Relaxed structures: GaAlAs2

In GaAlAs2, a fraction x of the As atoms was replaced by P. Every composition used one cell of 12 atoms with 6 of these sites, and the atoms and the lattice relaxed.

GaAlAs2 (Cm), relaxed in r2SCAN+D3(BJ):
{"group": "Cm", "cell": {"a": 6.916, "b": 11.977, "c": 6.916, "beta": 109.48}, "sites": [["Al", "2a", 0.1676, 0.5, 0.0008], ["Al", "4b", 0.1667, 0.3332, 0.4997], ["As", "2a", 0.2916, 0.5, 0.3754], ["As", "2a", 0.2921, 0, 0.875], ["As", "4b", 0.2913, 0.3332, 0.8747], ["As", "4b", 0.2917, 0.1666, 0.375], ["Ga", "2a", 0.1665, 0, 0.4999], ["Ga", "4b", 0.1664, 0.1664, 0]]}

Ga3Al3As4P2 (P1), relaxed in PBEsol:
12
Lattice="3.427 -5.9338 0.0007 3.427 5.9338 0.0001 -2.2839 -0.0003 6.4607" pbc="T T T"
Al 4.595 -0.053 0.045
As 1.145 -1.981 2.421
P 4.574 -0.018 2.425
As 1.14 1.995 2.424
Ga -0.046 0.001 3.207
Al 3.454 1.921 3.209
Al 3.45 -1.927 3.274
P 3.427 -1.967 5.655
As 0.003 0.008 5.651
As 3.423 1.961 5.653
Ga 2.306 -3.901 6.443
Ga 2.236 3.958 6.437

GaAlAsP (Cm), relaxed in r2SCAN:
{"group": "Cm", "cell": {"a": 6.821, "b": 11.81, "c": 6.819, "beta": 109.46}, "sites": [["Al", "2a", 0.1753, 0.5, 0.0042], ["Al", "4b", 0.1718, 0.3378, 0.5054], ["As", "2a", 0.2921, 0, 0.875], ["As", "4b", 0.2919, 0.1682, 0.3751], ["Ga", "2a", 0.1584, 0, 0.4957], ["Ga", "4b", 0.1612, 0.171, 0.9946], ["P", "2a", 0.2913, 0.5, 0.3746], ["P", "4b", 0.2915, 0.3347, 0.8751]]}

GaAlAsP (Cm), relaxed in PBEsol:
{"group": "Cm", "cell": {"a": 6.811, "b": 11.792, "c": 6.809, "beta": 109.46}, "sites": [["Al", "2a", 0.1756, 0.5, 0.0043], ["Al", "4b", 0.172, 0.3379, 0.5058], ["As", "2a", 0.2918, 0, 0.8749], ["As", "4b", 0.2916, 0.1681, 0.3748], ["Ga", "2a", 0.1582, 0, 0.4956], ["Ga", "4b", 0.161, 0.1712, 0.9944], ["P", "2a", 0.2916, 0.5, 0.3746], ["P", "4b", 0.2918, 0.3346, 0.8754]]}

GaAlAsP (Cm), relaxed in r2SCAN+D3(BJ):
{"group": "Cm", "cell": {"a": 6.791, "b": 11.757, "c": 6.789, "beta": 109.46}, "sites": [["Al", "2a", 0.1753, 0.5, 0.0041], ["Al", "4b", 0.1718, 0.3378, 0.5054], ["As", "2a", 0.2921, 0, 0.8751], ["As", "4b", 0.2919, 0.1682, 0.3751], ["Ga", "2a", 0.1584, 0, 0.4957], ["Ga", "4b", 0.1612, 0.171, 0.9946], ["P", "2a", 0.2913, 0.5, 0.3746], ["P", "4b", 0.2916, 0.3347, 0.8751]]}

Ga3Al3AsP5 (Cm), relaxed in r2SCAN:
{"group": "Cm", "cell": {"a": 6.737, "b": 11.665, "c": 6.737, "beta": 109.48}, "sites": [["Al", "2a", 0.1758, 0.5, 0.0035], ["Al", "4b", 0.1664, 0.3333, 0.5001], ["As", "2a", 0.2923, 0, 0.8754], ["Ga", "2a", 0.1641, 0, 0.492], ["Ga", "4b", 0.1637, 0.1708, 0.0021], ["P", "2a", 0.2916, 0.5, 0.3757], ["P", "4b", 0.2914, 0.1675, 0.3749], ["P", "4b", 0.2916, 0.3335, 0.8746]]}

Ga3Al3AsP5 (Cm), relaxed in PBEsol:
{"group": "Cm", "cell": {"a": 6.725, "b": 11.644, "c": 6.725, "beta": 109.48}, "sites": [["Al", "2a", 0.1762, 0.5, 0.0036], ["Al", "4b", 0.1662, 0.3333, 0.5001], ["As", "2a", 0.292, 0, 0.8753], ["Ga", "2a", 0.1641, 0, 0.4919], ["Ga", "4b", 0.1636, 0.171, 0.0022], ["P", "2a", 0.2919, 0.5, 0.376], ["P", "4b", 0.2911, 0.1674, 0.3746], ["P", "4b", 0.2919, 0.3333, 0.8747]]}

GaAlP2 (Cm), relaxed in r2SCAN:
{"group": "Cm", "cell": {"a": 6.695, "b": 11.595, "c": 6.695, "beta": 109.48}, "sites": [["Al", "2a", 0.1673, 0.5, 0.0005], ["Al", "4b", 0.1666, 0.3331, 0.4998], ["Ga", "2a", 0.1667, 0, 0.5001], ["Ga", "4b", 0.1665, 0.1664, 0], ["P", "2a", 0.2917, 0, 0.8749], ["P", "2a", 0.2919, 0.5, 0.3754], ["P", "4b", 0.2915, 0.1664, 0.3748], ["P", "4b", 0.2916, 0.3331, 0.875]]}

GaAlP2 (Cm), relaxed in PBEsol:
{"group": "Cm", "cell": {"a": 6.682, "b": 11.572, "c": 6.682, "beta": 109.47}, "sites": [["Al", "2a", 0.1672, 0.5, 0.0004], ["Al", "4b", 0.1666, 0.3331, 0.4998], ["Ga", "2a", 0.1668, 0, 0.5002], ["Ga", "4b", 0.1665, 0.1663, 0], ["P", "2a", 0.2913, 0, 0.8747], ["P", "2a", 0.2924, 0.5, 0.3757], ["P", "4b", 0.2912, 0.1662, 0.3745], ["P", "4b", 0.2918, 0.3328, 0.8752]]}

GaAlP2 (Cm), relaxed in r2SCAN+D3(BJ):
{"group": "Cm", "cell": {"a": 6.666, "b": 11.545, "c": 6.666, "beta": 109.48}, "sites": [["Al", "2a", 0.1673, 0.5, 0.0005], ["Al", "4b", 0.1666, 0.3331, 0.4998], ["Ga", "2a", 0.1667, 0, 0.5001], ["Ga", "4b", 0.1665, 0.1664, 0], ["P", "2a", 0.2917, 0, 0.8749], ["P", "2a", 0.292, 0.5, 0.3755], ["P", "4b", 0.2915, 0.1664, 0.3748], ["P", "4b", 0.2916, 0.333, 0.875]]}
